Relaxed structures: Si2C3

One point defect at a time was put into Si2C3: C vacancy (site 2 of 6); C vacancy (site 3 of 6); Si vacancy (site 4 of 4). The perfect cell has 50 atoms. Its lattice was held, and the atoms relaxed.

Si2C3 (Cm), relaxed in vdW-DF3-opt1 (Quantum ESPRESSO):
{"group": "Cm", "cell": {"a": 10.133, "b": 2.993, "c": 7.353, "beta": 119.53}, "sites": [["C", "2a", 0.085, 0.5, 0.3814], ["C", "2a", 0.2128, 0, 0.7927], ["C", "2a", 0.3298, 0.5, 0.2194], ["C", "2a", 0.3804, 0, 0.8269], ["C", "2a", 0.3949, 0, 0.6195], ["C", "2a", 0.496, 0.5, 0.2601], ["Si", "2a", 0.0958, 0.5, 0.6475], ["Si", "2a", 0.2265, 0, 0.0579], ["Si", "2a", 0.2961, 0.5, 0.4528], ["Si", "2a", 0.4826, 0.5, 0.9919]]}

A neutral C vacancy (site 2 of 6) in Si2C3 (Cm), 50-atom cell, relaxed in r2SCAN (our DFT code) (doubtful: the result may have an error that comes from the set-up or the analysis):
49
Lattice="3.6502 0 -6.3662 -5.0583 -7.4768 -0.0223 -5.0583 7.4768 -0.0223" pbc="T T T"
Si -4.38 -2.978 -6.015
Si 0.655 -1.477 -6.03
Si -4.416 0 -5.987
Si 0.655 1.477 -6.03
Si -4.38 2.978 -6.015
C -3.935 -4.496 -5.007
C -3.915 -1.489 -4.976
C 1.133 0 -4.986
C -3.915 1.489 -4.976
C -3.935 4.496 -5.007
C -2.379 -1.515 -4.763
C -2.379 1.515 -4.763
C -2.393 -4.476 -4.738
C 2.665 0 -4.697
C -2.393 4.476 -4.738
C -1.937 -3.031 -3.956
C -1.858 0 -4.007
C -1.937 3.031 -3.956
C -1.92 -6.078 -3.922
C -1.92 6.078 -3.922
Si -0.067 -3.042 -3.5
Si -0.04 0 -3.51
Si -0.067 3.042 -3.5
Si -5.061 -1.345 -3.432
Si -5.061 1.345 -3.432
C -4.721 -2.918 -2.423
C 0.315 -1.527 -2.442
Si -2.726 0 -2.368
C 0.315 1.527 -2.442
C -4.721 2.918 -2.423
Si -2.828 -5.987 -2.254
Si -2.79 -2.99 -2.255
Si -2.79 2.99 -2.255
Si -2.828 5.987 -2.254
C -7.212 -2.982 -1.351
C -7.212 2.982 -1.351
C -2.144 -1.495 -1.347
C -7.363 0 -1.315
C -2.144 1.495 -1.347
C -5.824 0 -1.164
C -5.63 -2.991 -1.125
C -0.569 -1.492 -1.109
C -0.569 1.492 -1.109
C -5.63 2.991 -1.125
Si -5.197 -4.487 -0.073
Si -5.231 -1.445 -0.137
Si -5.231 1.445 -0.137
Si -5.197 4.487 -0.073
Si -0.149 0 -0.036

A neutral C vacancy (site 2 of 6) in Si2C3 (Cm), 50-atom cell, relaxed in PBEsol (our DFT code) (doubtful: the result may have an error that comes from the set-up or the analysis):
49
Lattice="3.6413 0 -6.3619 -5.0517 -7.4469 -0.0255 -5.0517 7.4469 -0.0255" pbc="T T T"
Si -4.371 -2.965 -6.011
Si 0.657 -1.472 -6.03
Si -4.415 0 -5.981
Si 0.657 1.472 -6.03
Si -4.371 2.965 -6.011
C -3.918 -4.48 -5
C -3.902 -1.48 -4.963
C 1.137 0 -4.978
C -3.902 1.48 -4.963
C -3.918 4.48 -5
C -2.376 -1.495 -4.755
C -2.376 1.495 -4.755
C -2.387 -4.472 -4.723
C 2.658 0 -4.685
C -2.387 4.472 -4.723
C -1.939 -3.016 -3.97
C -1.868 0 -4.02
C -1.939 3.016 -3.97
C -1.929 -6.042 -3.934
C -1.929 6.042 -3.934
Si -0.072 -3.033 -3.503
Si -0.05 0 -3.511
Si -0.072 3.033 -3.503
Si -5.064 -1.324 -3.413
Si -5.064 1.324 -3.413
C -4.724 -2.907 -2.412
C 0.302 -1.524 -2.431
Si -2.748 0 -2.366
C 0.302 1.524 -2.431
C -4.724 2.907 -2.412
Si -2.837 -5.957 -2.259
Si -2.792 -2.974 -2.257
Si -2.792 2.974 -2.257
Si -2.837 5.957 -2.259
C -7.191 -2.971 -1.355
C -7.191 2.971 -1.355
C -2.125 -1.488 -1.348
C -7.347 0 -1.324
C -2.125 1.488 -1.348
C -5.821 0 -1.236
C -5.629 -2.981 -1.137
C -0.571 -1.487 -1.119
C -0.571 1.487 -1.119
C -5.629 2.981 -1.137
Si -5.221 -1.436 -0.152
Si -5.221 1.436 -0.152
Si -5.188 -4.471 -0.07
Si -5.188 4.471 -0.07
Si -0.152 0 -0.036

A neutral C vacancy (site 2 of 6) in Si2C3 (Cm), 50-atom cell, relaxed in HSE06 (our DFT code) (doubtful: the result may have an error that comes from the set-up or the analysis):
49
Lattice="3.637 0 -6.3489 -5.0436 -7.4422 -0.0243 -5.0436 7.4422 -0.0243" pbc="T T T"
Si -4.363 -2.965 -6
Si 0.654 -1.47 -6.015
Si -4.405 0 -5.97
Si 0.654 1.47 -6.015
Si -4.363 2.965 -6
C -3.916 -4.478 -4.992
C -3.902 -1.483 -4.957
C 1.133 0 -4.97
C -3.902 1.483 -4.957
C -3.916 4.478 -4.992
C -2.381 -4.471 -4.716
C -2.371 -1.505 -4.746
C 2.655 0 -4.68
C -2.371 1.505 -4.746
C -2.381 4.471 -4.716
C -1.934 -3.012 -3.957
C -1.86 0 -4.01
C -1.934 3.012 -3.957
C -1.922 -6.04 -3.921
C -1.922 6.04 -3.921
Si -0.069 -3.026 -3.492
Si -0.044 0 -3.502
Si -0.069 3.026 -3.492
Si -5.051 -1.346 -3.42
Si -5.051 1.346 -3.42
C -4.711 -2.906 -2.41
C 0.307 -1.52 -2.429
Si -2.723 0 -2.369
C 0.307 1.52 -2.429
C -4.711 2.906 -2.41
Si -2.782 -2.976 -2.252
Si -2.782 2.976 -2.252
Si -2.825 -5.958 -2.248
Si -2.825 5.958 -2.248
C -7.184 -2.968 -1.35
C -7.184 2.968 -1.35
C -2.135 -1.486 -1.347
C -7.34 0 -1.314
C -2.135 1.486 -1.347
C -5.806 0 -1.196
C -5.618 -2.979 -1.127
C -0.573 -1.485 -1.112
C -0.573 1.485 -1.112
C -5.618 2.979 -1.127
Si -5.184 -4.469 -0.073
Si -5.22 -1.437 -0.143
Si -5.22 1.437 -0.143
Si -5.184 4.469 -0.073
Si -0.154 0 -0.037

A neutral C vacancy (site 3 of 6) in Si2C3 (Cm), 50-atom cell, relaxed in r2SCAN (our DFT code) (doubtful: the result may have an error that comes from the set-up or the analysis):
49
Lattice="3.6502 0 -6.3662 -5.0583 -7.4768 -0.0223 -5.0583 7.4768 -0.0223" pbc="T T T"
Si -4.393 -2.939 -6.041
Si 0.666 -1.547 -6.019
Si -4.379 0.176 -5.96
Si 0.67 1.495 -6.05
Si -4.379 2.815 -5.96
C -3.966 -4.461 -5.018
C -3.931 -1.403 -4.99
C 1.093 -0.025 -4.996
C -3.931 4.393 -4.99
C -2.067 1.495 -4.756
C -2.432 -4.49 -4.743
C -2.396 -1.447 -4.738
C 2.627 0.003 -4.72
C -2.396 4.438 -4.738
C -1.934 0.032 -3.955
C -1.934 2.958 -3.955
C -2.029 -5.981 -3.939
C -1.946 -2.999 -3.944
C -1.946 5.989 -3.944
Si -5.219 1.495 -3.595
Si -0.069 -3.005 -3.488
Si -5.127 -1.481 -3.51
Si -0.057 -0.001 -3.483
Si -0.057 2.991 -3.483
C -4.748 0.013 -2.473
C -4.748 2.978 -2.473
C -4.726 -2.983 -2.448
C 0.333 -1.503 -2.426
C 0.331 1.495 -2.425
Si -2.819 -5.981 -2.251
Si -2.816 0.019 -2.27
Si -2.816 2.972 -2.27
Si -2.803 -2.995 -2.238
Si -2.803 5.986 -2.238
C -7.212 -2.998 -1.359
C -2.153 -1.488 -1.337
C -7.213 0.018 -1.323
C -2.139 1.495 -1.341
C -7.213 2.972 -1.323
C -5.63 -2.995 -1.121
C -0.572 -1.491 -1.098
C -5.642 0.001 -1.141
C -0.58 1.495 -1.113
C -5.642 2.989 -1.141
Si -5.197 -4.506 -0.068
Si -5.207 -1.493 -0.082
Si -5.17 1.495 -0.12
Si -5.207 4.484 -0.082
Si -0.139 0.02 -0.046

A neutral C vacancy (site 3 of 6) in Si2C3 (Cm), 50-atom cell, relaxed in PBEsol (our DFT code) (doubtful: the result may have an error that comes from the set-up or the analysis):
49
Lattice="3.6413 0 -6.3619 -5.0517 -7.4469 -0.0255 -5.0517 7.4469 -0.0255" pbc="T T T"
Si -4.386 -2.921 -6.044
Si 0.666 -1.547 -6.019
Si -4.37 0.189 -5.962
Si 0.666 1.489 -6.046
Si -4.37 2.789 -5.962
C -3.956 -4.441 -5.014
C -3.917 -1.39 -4.987
C 1.096 -0.027 -4.988
C -3.917 4.368 -4.987
C -2.432 -4.47 -4.734
C -2.394 -1.44 -4.728
C 2.62 0.002 -4.708
C -2.039 1.489 -4.734
C -2.394 4.419 -4.728
C -2.031 -5.958 -3.954
C -1.955 -2.983 -3.959
C -1.944 0.037 -3.962
C -1.944 2.942 -3.962
C -1.955 5.962 -3.959
Si -5.204 1.489 -3.609
Si -0.077 -2.995 -3.493
Si -5.129 -1.474 -3.518
Si -0.062 0 -3.481
Si -0.062 2.979 -3.481
C -4.755 0.013 -2.462
C -4.755 2.966 -2.462
C -4.73 -2.969 -2.44
C 0.322 -1.499 -2.415
C 0.322 1.489 -2.411
Si -2.818 -5.958 -2.254
Si -2.824 0.019 -2.268
Si -2.824 2.96 -2.268
Si -2.807 -2.981 -2.242
Si -2.807 5.96 -2.242
C -7.189 -2.988 -1.365
C -2.137 -1.481 -1.34
C -7.194 0.014 -1.332
C -2.127 1.489 -1.341
C -7.194 2.965 -1.332
C -5.643 -0.001 -1.156
C -5.643 2.98 -1.156
C -5.626 -2.982 -1.134
C -0.575 -1.486 -1.109
C -0.583 1.489 -1.12
Si -5.188 -4.488 -0.068
Si -5.201 -1.487 -0.084
Si -5.171 1.489 -0.125
Si -5.201 4.466 -0.084
Si -0.137 0.02 -0.043

A neutral C vacancy (site 3 of 6) in Si2C3 (Cm), 50-atom cell, relaxed in vdW-DF3-opt1 (Quantum ESPRESSO) (doubtful: the result may have an error that comes from the set-up or the analysis):
49
Lattice="3.6542 0 -6.3813 -5.0667 -7.4829 -0.0239 -5.0667 7.4829 -0.0239" pbc="T T T"
Si -4.4 -2.938 -6.06
Si 0.67 1.497 -6.064
Si 0.666 -1.551 -6.036
Si -4.383 0.184 -5.975
Si -4.383 2.809 -5.975
C -3.97 -4.464 -5.029
C -3.933 -1.401 -5.001
C 1.097 -0.026 -5.005
C -3.933 4.394 -5.001
C -2.436 -4.492 -4.751
C -2.068 1.497 -4.761
C -2.401 -1.449 -4.745
C 2.63 0.002 -4.727
C -2.401 4.442 -4.745
C -2.034 -5.986 -3.958
C -1.956 -3 -3.963
C -1.946 0.034 -3.971
C -1.946 2.959 -3.971
C -1.956 5.993 -3.963
Si -5.221 1.497 -3.616
Si -0.074 -3.008 -3.499
Si -5.141 -1.482 -3.523
Si -0.061 0 -3.492
Si -0.061 2.993 -3.492
C -4.74 -2.985 -2.45
C -4.763 0.012 -2.473
C -4.763 2.981 -2.473
C 0.327 -1.505 -2.426
C 0.326 1.497 -2.424
Si -2.824 -5.986 -2.26
Si -2.827 0.018 -2.276
Si -2.827 2.975 -2.276
Si -2.812 -2.997 -2.246
Si -2.812 5.99 -2.246
C -7.216 -3.001 -1.366
C -2.149 -1.488 -1.342
C -7.219 0.017 -1.331
C -2.137 1.497 -1.346
C -7.219 2.976 -1.331
C -5.655 0.001 -1.151
C -5.655 2.993 -1.151
C -5.64 -2.996 -1.13
C -0.574 -1.494 -1.106
C -0.582 1.497 -1.119
Si -5.202 -4.509 -0.068
Si -5.215 -1.494 -0.082
Si -5.18 1.497 -0.123
Si -5.215 4.487 -0.082
Si -0.136 0.019 -0.044

A neutral C vacancy (site 3 of 6) in Si2C3 (Cm), 50-atom cell, relaxed in HSE06 (our DFT code) (doubtful: the result may have an error that comes from the set-up or the analysis):
49
Lattice="3.637 0 -6.3489 -5.0436 -7.4422 -0.0243 -5.0436 7.4422 -0.0243" pbc="T T T"
Si -4.378 -2.928 -6.029
Si 0.665 -1.537 -6.004
Si 0.675 1.488 -6.037
Si -4.357 0.161 -5.939
Si -4.357 2.816 -5.939
C -3.947 -4.441 -5.005
C -3.915 -1.404 -4.973
C 1.097 -0.024 -4.981
C -3.915 4.381 -4.973
C -2.101 1.488 -4.761
C -2.423 -4.469 -4.722
C -2.389 -1.453 -4.716
C 2.621 0.003 -4.698
C -2.389 4.43 -4.716
C -1.938 0.021 -3.959
C -1.938 2.956 -3.959
C -2.03 -5.954 -3.936
C -1.949 -2.984 -3.943
C -1.949 5.961 -3.943
Si -5.21 1.488 -3.592
Si -0.073 -2.987 -3.477
Si -5.116 -1.478 -3.501
Si -0.065 0 -3.479
Si -0.065 2.977 -3.479
C -4.739 0.013 -2.467
C -4.739 2.963 -2.467
C -4.718 -2.972 -2.437
C 0.326 -1.493 -2.412
C 0.324 1.488 -2.414
Si -2.809 0.017 -2.27
Si -2.809 2.96 -2.27
Si -2.815 -5.954 -2.244
Si -2.799 -2.983 -2.231
Si -2.799 5.96 -2.231
C -7.184 -2.984 -1.359
C -2.141 -1.482 -1.335
C -7.185 0.023 -1.315
C -2.122 1.488 -1.344
C -7.185 2.954 -1.315
C -5.617 -2.982 -1.125
C -0.574 -1.483 -1.101
C -5.624 0.003 -1.147
C -0.577 1.488 -1.117
C -5.624 2.974 -1.147
Si -5.181 -4.485 -0.069
Si -5.195 -1.487 -0.085
Si -5.149 1.488 -0.125
Si -5.195 4.464 -0.085
Si -0.138 0.02 -0.045

A neutral Si vacancy (site 4 of 4) in Si2C3 (Cm), 50-atom cell, spin-polarized, relaxed in r2SCAN (our DFT code):
49
Lattice="3.6502 0 -6.3662 -5.0583 -7.4768 -0.0223 -5.0583 7.4768 -0.0223" pbc="T T T"
Si -4.376 -2.995 -6.021
Si 0.687 -1.469 -6.016
Si -4.401 0 -6.001
Si 0.687 1.469 -6.016
Si -4.376 2.995 -6.021
C -3.95 -4.491 -4.988
C -3.928 -1.488 -4.993
C 1.13 0 -4.954
C -3.928 1.488 -4.993
C -3.95 4.491 -4.988
C -2.418 -4.495 -4.737
C -2.39 -1.447 -4.743
C 2.653 0 -4.706
C -2.39 1.447 -4.743
C -2.418 4.495 -4.737
C -1.826 0 -4.191
C -1.943 -5.955 -3.95
C -1.925 -2.965 -3.956
C -1.925 2.965 -3.956
C -1.943 5.955 -3.95
Si -0.06 -2.993 -3.49
Si -5.119 -1.503 -3.506
Si -0.084 0 -3.5
Si -5.119 1.503 -3.506
Si -0.06 2.993 -3.49
C -5.007 0 -2.483
C -4.718 -2.989 -2.445
C 0.322 -1.496 -2.427
C 0.322 1.496 -2.427
C -4.718 2.989 -2.445
Si -2.81 -5.968 -2.26
Si -2.788 -2.915 -2.276
Si -2.788 2.915 -2.276
Si -2.81 5.968 -2.26
C -7.206 -3.016 -1.355
C -7.206 3.016 -1.355
C -7.275 0 -1.331
C -2.038 -1.575 -1.238
C -2.038 1.575 -1.238
C -5.641 -3.017 -1.136
C -0.576 -1.459 -1.136
C -5.7 0 -1.133
C -0.576 1.459 -1.136
C -5.641 3.017 -1.136
Si -5.199 -4.493 -0.053
Si -5.194 -1.493 -0.096
Si -5.194 1.493 -0.096
Si -5.199 4.493 -0.053
Si -0.132 0 -0.017

A neutral Si vacancy (site 4 of 4) in Si2C3 (Cm), 50-atom cell, spin-polarized, relaxed in PBEsol (our DFT code) (doubtful):
49
Lattice="3.6413 0 -6.3619 -5.0517 -7.4469 -0.0255 -5.0517 7.4469 -0.0255" pbc="T T T"
Si -4.37 -2.979 -6.021
Si 0.683 -1.462 -6.012
Si -4.397 0 -5.995
Si 0.683 1.462 -6.012
Si -4.37 2.979 -6.021
C -3.942 -4.471 -4.985
C -3.917 -1.482 -4.983
C -3.917 1.482 -4.983
C -3.942 4.471 -4.985
C 1.15 0 -4.948
C -2.422 -4.471 -4.726
C -2.396 -1.447 -4.721
C 2.655 0 -4.688
C -2.396 1.447 -4.721
C -2.422 4.471 -4.726
C -1.811 0 -4.246
C -1.946 -5.923 -3.963
C -1.939 -2.956 -3.97
C -1.939 2.956 -3.97
C -1.946 5.923 -3.963
Si -0.074 -2.987 -3.495
Si -5.117 -1.467 -3.496
Si -0.092 0 -3.516
Si -5.117 1.467 -3.496
Si -0.074 2.987 -3.495
C -4.955 0 -2.459
C -4.727 -2.975 -2.435
C 0.312 -1.493 -2.422
C 0.312 1.493 -2.422
C -4.727 2.975 -2.435
Si -2.811 -5.944 -2.269
Si -2.803 -2.899 -2.281
Si -2.803 2.899 -2.281
Si -2.811 5.944 -2.269
C -7.183 -3.005 -1.359
C -7.183 3.005 -1.359
C -7.265 0 -1.332
C -5.642 -3.006 -1.155
C -2.018 -1.582 -1.241
C -0.573 -1.453 -1.155
C -5.715 0 -1.154
C -0.573 1.453 -1.155
C -2.018 1.582 -1.241
C -5.642 3.006 -1.155
Si -5.193 -4.465 -0.05
Si -5.19 -1.469 -0.09
Si -5.19 1.469 -0.09
Si -5.193 4.465 -0.05
Si -0.129 0 -0.009
